Crystal record: Fe3Zn (Immm)

This crystal was derived from Fe3Ga (Fm-3m) by replacing Ga by Zn, then relaxing it anew from a structure of space group Immm.

The geometry is from PBEsol (GPAW, 550 eV cutoff) under symmetry constraints. Single-point runs followed with LDA (VASP). Values from the machine-learned potential MACE-MPA-0 and r2SCAN (VASP) follow a separate relaxation.

Computing times, on virtual CPUs of a shared AMD EPYC server
Method | k-points | One run
PBEsol (GPAW) | 12×12×12 | 16 min on 8 CPUs
LDA (VASP) | 12×12×12 | not given
r2SCAN (VASP) | 12×12×12 | not given
RPA@PBEsol (VASP) | n/a | not given
MACE-MPA-0 | n/a | under 1 s on 1 CPU
PBEsol+DMFT (w2dynamics) | 16×16×16 | not given
One run is the wall time to compute the 4-atom cell from scratch, at fixed geometry with those k-points, plus any analysis of its bands, orbitals and charges, which differs between methods. The RPA's time for a cell covers about twenty starts of its program, on the primitive cell and several k-meshes, which count as one run. DMFT's k-points and times are for primitive cells, which can have fewer atoms, and one run covers its bands and all the iterations of its loop.

The Fermi velocity is from interpolated bands, which at times puts it 10 to 20% too low. The density of states is a broadened average over interpolated bands, and can be 20% or more from the value at the Fermi level itself. The spins were started parallel, and another order may lie lower.

Property | PBEsol | MACE-MPA-0 | r2SCAN | LDA
Formation energy (eV/atom) | 0.045 | 0.043 | 0.025 | n/a
Spin moment per atom (μB) | 1.64 | n/a | 1.96 | 1.56
Volume per atom (Å³) | 11.57 | 12.30 | 12.17 | n/a
Bulk modulus (GPa) | n/a | 158 | n/a | n/a
Density of states at E_F (states/eV per atom) | 0.77 | n/a | 0.54 | 0.90
Mean Fermi velocity (10⁵ m/s) | 2.7 | n/a | 4.4 | 2.3

It has no band gap in PBEsol, and the states at the Fermi level are mainly Fe d. Dynamical mean-field theory (PBEsol+DMFT in w2dynamics; U = 6.6 eV and J = 0.82 eV on Fe d) describes the paramagnet at 600 K. Such results depend on U and J. The paramagnet is a bad metal, in which d electrons of Fe scatter too strongly to form quasiparticles, so it has no mass enhancement. It has unscreened d moments of up to 1.7 μB.

At 0 K, MACE-MPA-0 finds no imaginary vibration in a supercell of 64 atoms. In PBEsol it is unstable against its elements. The RPA's numerical error is about 5 meV per atom in a crystal with a clear gap and 15 in one without (40 in a magnetic metal), or at times three times that, so it doesn't resolve smaller differences. Its formation energies count from magnetic elements whose own energies can be 0.1 to 0.2 eV per atom off. In RPA@PBEsol (VASP), at the PBEsol geometry and so with some strain energy, this crystal's formation energy from the elements is 0.028 eV/atom, and another structure, of space group I4/mmm, lies 4 meV/atom lower.

The crystal is orthorhombic (Immm). Its primitive cell in POSCAR format:
Fe3Zn
1.0
-2.9098 0 0
0 4.0021 0
1.4549 -2.001 -3.9757
Fe Zn
3 1
Direct
0 0 0
0.2585 0.7585 0.517
0.7415 0.2415 0.483
0.5 0.5 0